Crystal record: Cu2ScAl3O8 (R-3m)

This crystal was modelled from Zn2GaAl3O8 (R-3m; itself made from ZnAl2O4 by substitution) by replacing Ga by Sc, then replacing Zn by Cu.

Structure relaxed by PBEsol in the program VASP. Relaxed separately: the machine-learned potential MACE-MPA-0.

Computing times, on virtual CPUs of a shared server
Method | k-points | One run
PBEsol (VASP) | 7×7×7 | 3.9 min on 6 CPUs
MACE-MPA-0 | n/a | 1 s on 1 CPU
One run is the wall time to compute the 14-atom cell from scratch, at fixed geometry with those k-points, plus any analysis of its bands, orbitals and charges, which differs between methods.

The density of states is a broadened average over interpolated bands, and can be 20% or more from the value at the Fermi level itself. The orbitals' densities at the program's own Fermi level add up to more than the PBEsol density of states. Two such values in three are over 10% too low, and some by half. PBEsol often misses the gap of magnetic compounds like this one. Bulk Cu2ScAl3O8 was computed with parallel spins. At its relaxed geometry under PBEsol, one antiparallel start ends within 15 meV per magnetic atom, so the true order is left open.

The crystal is trigonal, R-3m (No. 166, hexagonal axes), with a = 5.713 Å, c = 14.810 Å. Its sites are O 18h (0.1792, 0.3585, 0.0717), 6c (0, 0, 0.2652); Al 9e (0, 1/2, 0); Cu 6c (0, 0, 0.1283); Sc 3b (0, 0, 1/2).

At 0 K, MACE-MPA-0 finds no imaginary vibration at the zone centre.

Formation energy (eV/atom): PBEsol gives −2.400, MACE-MPA-0 gives −2.462
Spin moment per atom (μB): PBEsol gives 0.14
Volume per atom (Å³): PBEsol gives 9.97, MACE-MPA-0 gives 10.29
Bulk modulus (GPa): MACE-MPA-0 gives 163
Density of states within 0.4 eV of E_F (states/eV per atom): PBEsol gives 0.45

It has no band gap in PBEsol, and the states at the Fermi level are mainly Cu d and O p.